TaTiRe2 (P2/m)

TaTiRe2 was derived from TaNbRe2 (P2/m; itself made from TaRe by substitution) by replacing Nb by Ti.

Method
PBE: plane-wave DFT (GPAW), gave the structure
PET-MAD-S 1.6: machine-learned potential, relaxed for itself

Computing times, on virtual CPUs of a shared server
Method | k-points | One run
PBE (GPAW) | 14×9×8 | 2.2 min on 8 CPUs
r2SCAN (VASP) | 14×9×8 | not given
PET-MAD-S 1.6 | n/a | under 1 s on 1 CPU
One run is the wall time to compute the 4-atom cell from scratch, at fixed geometry with those k-points, plus any analysis of its bands, orbitals and charges, which differs between methods.

The density of states is a broadened average over interpolated bands, and can be 20% or more from the value at the Fermi level itself. The Fermi velocity is from interpolated bands, which at times puts it 10 to 20% too low.

Properties
Formation energy (eV/atom): PBE gives −0.264, PET-MAD-S 1.6 gives −0.314
Volume per atom (Å³): PBE gives 15.82, PET-MAD-S 1.6 gives 15.68
Bulk modulus (GPa): PET-MAD-S 1.6 gives 196
Density of states at E_F (states/eV per atom): PBE gives 0.52
Mean Fermi velocity (10⁵ m/s): PBE gives 5.2

It has no band gap in PBE, and the states at the Fermi level are mainly Re d and Ti d.

Stability
At 0 K, PET-MAD-S 1.6 finds no imaginary vibration in a supercell of 64 atoms.

Structure
Monoclinic, P2/m (No. 10), with a = 2.781 Å, b = 4.386 Å, c = 5.247 Å, β = 98.8°
Ti 1f (0, 1/2, 1/2)
Ta 1e (1/2, 1/2, 0)
Re 2m (0.253, 0, 0.256)